Crystal record: Li4Mg8Gd (C2/m)

The starting structure is that of Mg12Nd (I4/mmm), with Nd replaced by Gd, and the Mg on one of its sites replaced by Li.

VASP relaxed the atoms and the lattice in PBE+U, with PBE PAW potentials (Li_sv, Mg, Gd), a 520 eV cutoff, Gaussian smearing of 0.1 eV, U = 6 eV on Gd f and 4×4×4 k-points along the computed cell's own vectors. The spins are collinear and spin–orbit coupling is left out, so no moment has an orbital part. An atom's moment is the part within a sphere round it, so the atoms' moments needn't add up to the cell's. In a test, a search of spin orders like the one below ended with antiparallel spins for three in four known antiferromagnets, and with parallel ones for seven in eight ferromagnets.

Computing times, on virtual CPUs of a shared server
Method | k-points | Work | Runs | Total CPU time
PBE+U (VASP) | 4×4×4 | 1 cell of 26 atoms, relaxed | 10 | 20 h
A total includes any relaxation, mostly from another method's geometry, and further runs for band edges, spin states, other properties or references, whose cells and meshes can differ.

The PBE+U formation energy is against the pure elements, each relaxed by the same method, and has no fitted corrections. In a test on known compounds, such values lay typically 0.05 eV per atom from measured enthalpies, and over 0.18 in one case of ten. It doesn't show whether the crystal is stable against other compounds.

The crystal is monoclinic (C2/m). Its 26-atom cell in extended XYZ format, in Å:
26
Lattice="5.1084 5.0674 -2.9363 -5.1084 5.0674 2.9363 4.9913 -5.0674 8.6022" pbc="T T T"
Li -0.029 2.159 2.885
Li 2.914 5.067 -0.033
Li 2.136 0 2.866
Li 5.079 2.909 -0.052
Li -0.088 2.159 8.654
Li 2.856 5.067 5.736
Li 2.077 0 8.635
Li 5.021 2.909 5.718
Mg -2.583 2.534 4.353
Mg 2.525 2.534 1.416
Mg 2.554 2.534 -1.468
Mg -2.554 2.534 1.468
Mg 0 6.576 0
Mg -1.542 5.067 2.929
Mg 1.484 5.067 2.841
Mg 0 3.558 0
Mg 2.466 -2.534 7.186
Mg 2.466 2.534 7.186
Mg 2.496 2.534 4.301
Mg 2.496 -2.534 4.301
Mg 5.05 1.509 2.833
Mg 3.507 0 5.762
Mg 6.534 0 5.673
Mg -0.059 3.558 5.769
Gd 0 0 0
Gd -0.059 0 5.769

Spin moments in μB, in the same order of atoms:
PBE+U: 0.00 0.00 0.00 0.00 0.00 0.00 0.00 0.00 0.00 0.00 0.00 0.00 0.00 0.00 0.00 0.00 0.00 0.00 0.00 0.00 0.00 0.00 0.00 0.00 7.08 −7.08

Net spin moment of the 26-atom cell: PBE+U gives 0.00 μB
Formation energy: PBE+U gives 0.000 eV/atom
Volume: PBE+U gives 22.84 Å³ per atom

In PBE+U the state given has antiparallel spins that cancel, and no gap or one of under 0.1 eV. Its spins started with sizes of 7 μB on Gd. The cell was doubled to hold this order. The crystal was first relaxed from a start with parallel spins, and two other patterns of signs were then tried at that geometry. The lower lay 5 meV per atom of Gd below the first state, so it was relaxed in its turn and is the one given. The first had parallel spins, with a net moment of 16.27 μB for this cell. So small a difference leaves the true order open. The relaxation kept the symmetry of the atoms and their starting spins. Any distortions of under 0.02 Å were then averaged out. The crystal started in the space group I4/mmm and ended in C2/m. That change may belong to this one state at 0 K, and need not be seen in a sample.